Relaxed structures: SrAg2Al2

Films of SrAg2Al2 with (110) faces were cut to different thicknesses. Each has the bulk's composition, and bare surfaces. Indices refer to the conventional cell of the ordered crystal (Cmme). On the tetragonal axes of the simpler crystal in which Al and Ag aren't told apart, (110) is of the type {100}. The in-plane lattice was held at the bulk's, and all atoms relaxed.

SrAg2Al2 (P4/nmm), relaxed in r2SCAN:
{"group": "P4/nmm", "origin": 2, "cell": {"a": 4.487, "c": 10.921}, "sites": [["Ag", "2a", 0.25, 0.75, 0], ["Ag", "2c", 0.25, 0.25, 0.3678], ["Al", "2b", 0.25, 0.75, 0.5], ["Al", "2c", 0.25, 0.25, 0.1246], ["Sr", "2c", 0.25, 0.25, 0.7504]]}

SrAg2Al2 (P4/nmm), relaxed in PBEsol:
{"group": "P4/nmm", "origin": 2, "cell": {"a": 4.442, "c": 10.837}, "sites": [["Ag", "2a", 0.25, 0.75, 0], ["Ag", "2c", 0.25, 0.25, 0.3676], ["Al", "2b", 0.25, 0.75, 0.5], ["Al", "2c", 0.25, 0.25, 0.1263], ["Sr", "2c", 0.25, 0.25, 0.7503]]}

The (110) surface of SrAg2Al2 (P4/nmm), 4.4 Å film, relaxed in r2SCAN:
10
Lattice="10.9315 0 0 0 4.4848 0 0 0 15.2099" pbc="T T F"
Al 1.149 2.271 6.215
Sr 8.505 2.271 6.415
Ag 0.003 0.029 6.587
Ag 3.67 2.271 6.767
Al 5.157 0.029 6.949
Al 5.774 2.271 8.261
Ag 7.262 0.029 8.443
Ag 10.929 2.271 8.623
Sr 2.427 0.029 8.795
Al 9.782 0.029 8.995

The (110) surface of SrAg2Al2 (P4/nmm), 4.4 Å film, relaxed in PBEsol:
10
Lattice="10.8418 0 0 0 4.4414 0 0 0 15.2099" pbc="T T F"
Al 1.164 2.249 6.221
Sr 8.445 2.249 6.404
Ag 0.001 0.028 6.605
Ag 3.652 2.249 6.81
Al 5.083 0.028 6.924
Al 5.759 2.249 8.286
Ag 7.19 0.028 8.4
Ag -0.001 2.249 8.605
Sr 2.397 0.028 8.806
Al 9.678 0.028 8.989

The (110) surface of SrAg2Al2 (P4/nmm), 6.6 Å film, relaxed in r2SCAN:
15
Lattice="10.9315 0 0 0 4.4848 0 0 0 17.4198" pbc="T T F"
Al 1.221 2.277 6.284
Ag 0.027 0.034 6.454
Sr 8.325 2.277 6.463
Ag 3.877 2.277 6.663
Al 5.371 0.034 6.959
Sr 2.513 0.034 8.71
Ag 7.26 0.034 8.71
Al 9.748 0.034 8.71
Ag 0.054 2.277 8.71
Al 5.568 2.277 8.71
Al 5.371 0.034 10.461
Ag 3.877 2.277 10.757
Ag 0.027 0.034 10.966
Sr 8.325 2.277 10.956
Al 1.221 2.277 11.136

The (110) surface of SrAg2Al2 (P4/nmm), 6.6 Å film, relaxed in PBEsol:
15
Lattice="10.8418 0 0 0 4.4414 0 0 0 17.4198" pbc="T T F"
Al 1.274 2.255 6.325
Ag 0.038 0.034 6.518
Sr 8.24 2.255 6.494
Ag 3.88 2.255 6.656
Al 5.315 0.034 6.874
Sr 2.526 0.034 8.71
Ag 7.105 0.034 8.71
Al 9.586 0.034 8.71
Ag 0.036 2.255 8.71
Al 5.525 2.255 8.71
Al 5.315 0.034 10.546
Ag 3.88 2.255 10.764
Ag 0.038 0.034 10.902
Sr 8.24 2.255 10.926
Al 1.274 2.255 11.094

The (110) surface of SrAg2Al2 (P4/nmm), 8.8 Å film, relaxed in r2SCAN:
20
Lattice="10.9315 0 0 0 4.4848 0 0 0 19.6297" pbc="T T F"
Al 1.394 2.282 6.029
Ag 0.125 0.04 6.455
Sr 8.303 2.282 6.566
Ag 4.012 2.282 6.664
Al 5.491 0.04 6.934
Ag 0.094 2.282 8.325
Sr 2.584 0.04 8.596
Ag 7.229 0.04 8.834
Al 9.853 0.04 8.877
Al 5.557 2.282 8.863
Al 5.375 0.04 10.767
Al 1.078 2.282 10.753
Ag 3.702 2.282 10.796
Sr 8.347 2.282 11.034
Ag 10.838 0.04 11.305
Al 5.441 2.282 12.696
Ag 6.919 0.04 12.966
Sr 2.628 0.04 13.064
Ag 10.807 2.282 13.175
Al 9.537 0.04 13.601

The (110) surface of SrAg2Al2 (P4/nmm), 8.8 Å film, relaxed in PBEsol:
20
Lattice="10.8418 0 0 0 4.4414 0 0 0 19.6297" pbc="T T F"
Al 1.361 2.26 6.215
Ag 0.062 0.04 6.551
Ag 3.96 2.26 6.65
Sr 8.201 2.26 6.563
Al 5.385 0.04 6.84
Ag 0.049 2.26 8.517
Sr 2.589 0.04 8.642
Ag 7.042 0.04 8.798
Al 9.597 0.04 8.809
Al 5.492 2.26 8.823
Al 5.349 0.04 10.807
Al 1.245 2.26 10.82
Ag 3.8 2.26 10.832
Sr 8.253 2.26 10.988
Ag 10.793 0.04 11.113
Al 5.457 2.26 12.789
Ag 6.881 0.04 12.98
Sr 2.641 0.04 13.067
Ag 10.78 2.26 13.079
Al 9.48 0.04 13.415
